Relaxed structures: Mo2SSe3

One point defect at a time was put into Mo2SSe3: S vacancy; Se vacancy (site 3 of 3); Mo vacancy (site 4 of 4). The perfect cell has 48 atoms. Its lattice was held, and the atoms relaxed.

A neutral S vacancy in Mo2SSe3 (Pmm2), 48-atom cell, relaxed in r2SCAN+rVV10:
47
Lattice="-6.5447 0 -5.6628 6.5447 0 -5.6628 0 -12.9616 0" pbc="T T T"
S 0 -11.415 -10.366
Mo 0 -6.484 -10.384
Mo -1.612 -12.939 -9.5
Mo 1.612 -12.939 -9.5
Se -1.639 -8.15 -9.444
Se 1.639 -8.15 -9.444
Se -1.632 -4.808 -9.447
Se 1.632 -4.808 -9.447
Se -1.647 -11.305 -7.57
Se 1.647 -11.305 -7.57
Mo -1.636 -6.476 -7.557
Mo 1.636 -6.476 -7.557
Se -1.62 -1.65 -7.603
Se 1.62 -1.65 -7.603
Se -3.272 -8.144 -6.609
Se 0 -8.142 -6.607
Se 3.272 -8.144 -6.609
Se -3.272 -4.809 -6.61
Se 0 -4.807 -6.612
Se 3.272 -4.809 -6.61
Mo -3.29 -0.004 -6.557
Mo 0 -0.007 -6.596
Mo 3.29 -0.004 -6.557
S 0 -11.459 -4.714
S -3.275 -11.432 -4.694
S 3.275 -11.432 -4.694
Mo -3.272 -6.476 -4.721
Mo 0 -6.472 -4.722
Mo 3.272 -6.476 -4.721
S 0 -1.55 -4.733
S -3.318 -1.54 -4.715
S 3.318 -1.54 -4.715
Se -1.635 -8.146 -3.783
Se 1.635 -8.146 -3.783
Se -1.638 -4.803 -3.78
Se 1.638 -4.803 -3.78
Mo -1.636 -0.026 -3.8
Mo 1.636 -0.026 -3.8
Se -1.614 -11.313 -1.882
Se 1.614 -11.313 -1.882
Mo -1.636 -6.477 -1.893
Mo 1.636 -6.477 -1.893
Se -1.606 -1.664 -1.819
Se 1.606 -1.664 -1.819
Se 0 -8.147 -0.949
Se 0 -4.814 -0.942
Mo 0 -12.941 -0.845

A neutral S vacancy in Mo2SSe3 (Pmm2), 48-atom cell, relaxed in rVV10:
47
Lattice="-6.6393 0 -5.7479 6.6393 0 -5.7479 0 -12.9885 0" pbc="T T T"
S 0 -11.421 -10.522
Mo 0 -6.498 -10.539
Mo -1.636 -12.965 -9.646
Mo 1.636 -12.965 -9.646
Se -1.662 -8.195 -9.585
Se 1.662 -8.195 -9.585
Se -1.656 -4.79 -9.589
Se 1.656 -4.79 -9.589
Se -1.671 -11.304 -7.683
Se 1.671 -11.304 -7.683
Mo -1.659 -6.49 -7.671
Mo 1.659 -6.49 -7.671
Se -1.643 -1.679 -7.722
Se 1.643 -1.679 -7.722
Se -3.319 -8.187 -6.707
Se 0 -8.186 -6.705
Se 3.319 -8.187 -6.707
Se -3.319 -4.793 -6.707
Se 0 -4.791 -6.71
Se 3.319 -4.793 -6.707
Mo -3.338 -0.005 -6.653
Mo 0 -0.009 -6.693
Mo 3.338 -0.005 -6.653
S 0 -11.467 -4.786
S -3.321 -11.438 -4.765
S 3.321 -11.438 -4.765
Mo -3.32 -6.489 -4.791
Mo 0 -6.485 -4.791
Mo 3.32 -6.489 -4.791
S -3.369 -1.562 -4.785
S 0 -1.572 -4.805
S 3.369 -1.562 -4.785
Mo -1.661 -0.027 -3.862
Mo 1.661 -0.027 -3.862
Se -1.658 -8.191 -3.839
Se 1.658 -8.191 -3.839
Se -1.661 -4.786 -3.836
Se 1.661 -4.786 -3.836
Se -1.639 -11.312 -1.913
Se 1.639 -11.312 -1.913
Mo -1.66 -6.491 -1.921
Mo 1.66 -6.491 -1.921
Se -1.628 -1.693 -1.846
Se 1.628 -1.693 -1.846
Se 0 -8.191 -0.961
Se 0 -4.798 -0.955
Mo 0 -12.968 -0.855

A neutral Se vacancy (site 3 of 3) in Mo2SSe3 (Pmm2), 48-atom cell, relaxed in r2SCAN+rVV10:
47
Lattice="-6.5447 0 -5.6628 6.5447 0 -5.6628 0 -12.9616 0" pbc="T T T"
S 0 -11.416 -10.37
Mo 0 -6.493 -10.358
S 0 -1.524 -10.373
Mo -1.636 -12.951 -9.466
Mo 1.636 -12.951 -9.466
Se -1.612 -8.145 -9.378
Se 1.612 -8.145 -9.378
Se -1.65 -4.823 -9.425
Se 1.65 -4.823 -9.425
Se -1.629 -11.297 -7.541
Se 1.629 -11.297 -7.541
Mo -1.567 -6.449 -7.513
Mo 1.567 -6.449 -7.513
Se -1.64 -1.652 -7.548
Se 1.64 -1.652 -7.548
Mo -3.272 -12.952 -6.562
Mo 3.272 -12.952 -6.562
Se -3.197 -8.156 -6.616
Se 3.197 -8.156 -6.616
Se -3.267 -4.833 -6.63
Se 3.267 -4.833 -6.63
Se 0 -4.738 -6.613
Mo 0 -0.002 -6.561
Mo 0 -6.456 -4.819
S -3.272 -11.418 -4.708
S 0 -11.424 -4.712
S 3.272 -11.418 -4.708
Mo -3.252 -6.496 -4.731
Mo 3.252 -6.496 -4.731
S -3.274 -1.526 -4.709
S 0 -1.531 -4.705
S 3.274 -1.526 -4.709
Se -1.593 -8.163 -3.863
Se 1.593 -8.163 -3.863
Mo -1.636 -12.954 -3.804
Mo 1.636 -12.954 -3.804
Se -1.611 -4.833 -3.789
Se 1.611 -4.833 -3.789
Se -1.638 -11.293 -1.885
Se 1.638 -11.293 -1.885
Mo -1.637 -6.52 -1.909
Mo 1.637 -6.52 -1.909
Se -1.635 -1.649 -1.881
Se 1.635 -1.649 -1.881
Se 0 -4.858 -0.953
Mo 0 -12.949 -0.899
Se 0 -8.174 -0.927

A neutral Se vacancy (site 3 of 3) in Mo2SSe3 (Pmm2), 48-atom cell, relaxed in rVV10:
47
Lattice="-6.6393 0 -5.7479 6.6393 0 -5.7479 0 -12.9885 0" pbc="T T T"
S 0 -11.422 -10.525
Mo 0 -6.509 -10.512
S 0 -1.544 -10.528
Mo -1.659 -12.977 -9.611
Mo 1.659 -12.977 -9.611
Se -1.674 -4.808 -9.569
Se 1.674 -4.808 -9.569
Se -1.634 -8.191 -9.516
Se 1.634 -8.191 -9.516
Se -1.652 -11.293 -7.655
Se 1.652 -11.293 -7.655
Se -1.664 -1.679 -7.662
Se 1.664 -1.679 -7.662
Mo -1.587 -6.463 -7.625
Mo 1.587 -6.463 -7.625
Mo -3.319 -12.978 -6.658
Mo 3.319 -12.978 -6.658
Se -3.24 -8.203 -6.715
Se 3.24 -8.203 -6.715
Se -3.315 -4.819 -6.728
Se 3.315 -4.819 -6.728
Se 0 -4.718 -6.712
Mo 0 -0.001 -6.657
Mo 0 -6.471 -4.894
S -3.319 -11.424 -4.779
S 0 -11.429 -4.782
S 3.319 -11.424 -4.779
Mo -3.299 -6.513 -4.803
Mo 3.299 -6.513 -4.803
S 0 -1.551 -4.775
S -3.321 -1.546 -4.779
S 3.321 -1.546 -4.779
Mo -1.66 -12.981 -3.864
Mo 1.66 -12.981 -3.864
Se -1.614 -8.21 -3.924
Se 1.614 -8.21 -3.924
Se -1.636 -4.818 -3.846
Se 1.636 -4.818 -3.846
Se -1.662 -11.291 -1.914
Se 1.662 -11.291 -1.914
Mo -1.662 -6.536 -1.937
Mo 1.662 -6.536 -1.937
Se -1.659 -1.677 -1.91
Se 1.659 -1.677 -1.91
Se 0 -4.844 -0.967
Mo 0 -12.976 -0.91
Se 0 -8.219 -0.94

A neutral Mo vacancy (site 4 of 4) in Mo2SSe3 (Pmm2), 48-atom cell, spin-polarized, relaxed in r2SCAN+rVV10:
{"group": "Amm2", "cell": {"a": 12.962, "b": 13.089, "c": 11.326}, "sites": [["Mo", "2a", 0, 0, 0.461], ["Mo", "2a", 0, 0, 0.9607], ["Mo", "2b", 0.5, 0, 0.2931], ["Mo", "4d", 0, 0.125, 0.7043], ["Mo", "4d", 0, 0.1251, 0.2043], ["Mo", "4d", 0, 0.2499, 0.9607], ["Mo", "4e", 0.5, 0.1259, 0.0431], ["Mo", "4e", 0.5, 0.129, 0.5427], ["Mo", "4e", 0.5, 0.2454, 0.2928], ["S", "8f", 0.1184, 0.1249, 0.0406], ["S", "8f", 0.1185, 0.1251, 0.5408], ["Se", "4c", 0.1278, 0, 0.2914], ["Se", "4c", 0.128, 0, 0.7911], ["Se", "4c", 0.3723, 0, 0.4631], ["Se", "4c", 0.3761, 0, 0.9507], ["Se", "8f", 0.1281, 0.2499, 0.791], ["Se", "8f", 0.3696, 0.1229, 0.2081], ["Se", "8f", 0.3701, 0.2487, 0.9589], ["Se", "8f", 0.3766, 0.1242, 0.7119]]}

A neutral Mo vacancy (site 4 of 4) in Mo2SSe3 (Pmm2), 48-atom cell, spin-polarized, relaxed in rVV10 (doubtful):
{"group": "Amm2", "cell": {"a": 12.989, "b": 13.279, "c": 11.496}, "sites": [["Mo", "2a", 0, 0, 0.4613], ["Mo", "2a", 0, 0, 0.961], ["Mo", "2b", 0.5, 0, 0.2947], ["Mo", "4d", 0, 0.1251, 0.704], ["Mo", "4d", 0, 0.1251, 0.204], ["Mo", "4d", 0, 0.25, 0.961], ["Mo", "4e", 0.5, 0.1232, 0.0421], ["Mo", "4e", 0.5, 0.1274, 0.5437], ["Mo", "4e", 0.5, 0.2499, 0.2916], ["S", "8f", 0.1198, 0.125, 0.0406], ["S", "8f", 0.1198, 0.1251, 0.5407], ["Se", "4c", 0.1297, 0, 0.2914], ["Se", "4c", 0.1298, 0, 0.7912], ["Se", "4c", 0.3694, 0, 0.4628], ["Se", "4c", 0.3715, 0, 0.9547], ["Se", "8f", 0.1301, 0.2498, 0.791], ["Se", "8f", 0.369, 0.2483, 0.9583], ["Se", "8f", 0.3691, 0.1238, 0.209], ["Se", "8f", 0.3711, 0.1246, 0.7099]]}
